Relaxed structures: Ti4P5

In Ti4P5, a fraction x of the Ti atoms was replaced by Hf. Every composition used one cell of 9 atoms with 4 of these sites, and the atoms and the lattice relaxed.

Ti4P5 (I4/m), relaxed in rVV10 (VASP):
{"group": "I4/m", "cell": {"a": 7.836, "c": 4.991}, "sites": [["P", "2a", 0, 0, 0], ["P", "8h", 0.0964, 0.2903, 0.5], ["Ti", "8h", 0.0988, 0.2991, 0]]}

Ti4P5 (I4/m), relaxed in MS-B86bl (VASP):
{"group": "I4/m", "cell": {"a": 7.797, "c": 4.968}, "sites": [["P", "2a", 0, 0, 0], ["P", "8h", 0.0963, 0.2903, 0.5], ["Ti", "8h", 0.0987, 0.2989, 0]]}

Ti4P5 (I4/m), relaxed in TPSS (VASP):
{"group": "I4/m", "cell": {"a": 7.751, "c": 4.946}, "sites": [["P", "2a", 0, 0, 0], ["P", "8h", 0.0959, 0.2866, 0.5], ["Ti", "8h", 0.0972, 0.3008, 0]]}

HfTi3P5 (Cm), relaxed in PBEsol (GPAW):
{"group": "Cm", "cell": {"a": 10.989, "b": 4.988, "c": 7.747, "beta": 134.59}, "sites": [["Hf", "2a", 0.302, 0, 0.2051], ["P", "2a", 0.104, 0.5, 0.3895], ["P", "2a", 0.2107, 0, 0.799], ["P", "2a", 0.2888, 0.5, 0.1923], ["P", "2a", 0.4058, 0, 0.6299], ["P", "2a", 0.4907, 0.5, 0.9914], ["Ti", "2a", 0.0975, 0, 0.3948], ["Ti", "2a", 0.1959, 0.5, 0.7947], ["Ti", "2a", 0.4046, 0.5, 0.6035]]}

Hf2Ti2P5 (C2/m), relaxed in PBEsol (GPAW):
{"group": "C2/m", "cell": {"a": 11.135, "b": 5.062, "c": 7.822, "beta": 134.22}, "sites": [["Hf", "4i", 0.1956, 0.5, 0.7943], ["P", "2a", 0, 0, 0], ["P", "4i", 0.1022, 0.5, 0.3801], ["P", "4i", 0.2052, 0, 0.7954], ["Ti", "4i", 0.0967, 0, 0.393]]}

Hf2Ti2P5 (C2/m), relaxed in rVV10 (VASP):
{"group": "C2/m", "cell": {"a": 11.374, "b": 5.153, "c": 7.994, "beta": 134.36}, "sites": [["Hf", "4i", 0.1979, 0.5, 0.7981], ["P", "2a", 0, 0, 0], ["P", "4i", 0.1023, 0.5, 0.3866], ["P", "4i", 0.1989, 0, 0.7912], ["Ti", "4i", 0.0992, 0, 0.3925]]}

Hf2Ti2P5 (C2/m), relaxed in MS-B86bl (VASP):
{"group": "C2/m", "cell": {"a": 11.281, "b": 5.111, "c": 7.938, "beta": 134.38}, "sites": [["Hf", "4i", 0.198, 0.5, 0.7978], ["P", "2a", 0, 0, 0], ["P", "4i", 0.1018, 0.5, 0.3862], ["P", "4i", 0.2002, 0, 0.7926], ["Ti", "4i", 0.099, 0, 0.3933]]}

Hf2Ti2P5 (C2/m), relaxed in TPSS (VASP):
{"group": "C2/m", "cell": {"a": 11.244, "b": 5.105, "c": 7.905, "beta": 134.36}, "sites": [["Hf", "4i", 0.1966, 0.5, 0.7954], ["P", "2a", 0, 0, 0], ["P", "4i", 0.1019, 0.5, 0.3829], ["P", "4i", 0.203, 0, 0.7944], ["Ti", "4i", 0.0972, 0, 0.3926]]}

Hf3TiP5 (Cm), relaxed in PBEsol (GPAW):
{"group": "Cm", "cell": {"a": 11.315, "b": 5.123, "c": 7.973, "beta": 134.62}, "sites": [["Hf", "2a", 0.0967, 0, 0.3933], ["Hf", "2a", 0.2005, 0.5, 0.7996], ["Hf", "2a", 0.3039, 0, 0.2067], ["P", "2a", 0.1025, 0.5, 0.386], ["P", "2a", 0.2035, 0, 0.8017], ["P", "2a", 0.2876, 0.5, 0.1986], ["P", "2a", 0.4047, 0, 0.6209], ["P", "2a", 0.4991, 0.5, 0.9903], ["Ti", "2a", 0.4015, 0.5, 0.6028]]}

Hf4P5 (I4/m), relaxed in PBEsol (GPAW):
{"group": "I4/m", "cell": {"a": 8.12, "c": 5.174}, "sites": [["Hf", "8h", 0.0981, 0.2992, 0], ["P", "2a", 0, 0, 0], ["P", "8h", 0.0964, 0.289, 0.5]]}

Hf4P5 (I4/m), relaxed in MS-B86bl (VASP):
{"group": "I4/m", "cell": {"a": 8.191, "c": 5.208}, "sites": [["Hf", "8h", 0.0993, 0.2976, 0], ["P", "2a", 0, 0, 0], ["P", "8h", 0.0972, 0.2933, 0.5]]}

Hf4P5 (I4/m), relaxed in TPSS (VASP):
{"group": "I4/m", "cell": {"a": 8.179, "c": 5.21}, "sites": [["Hf", "8h", 0.0982, 0.2986, 0], ["P", "2a", 0, 0, 0], ["P", "8h", 0.0967, 0.2907, 0.5]]}
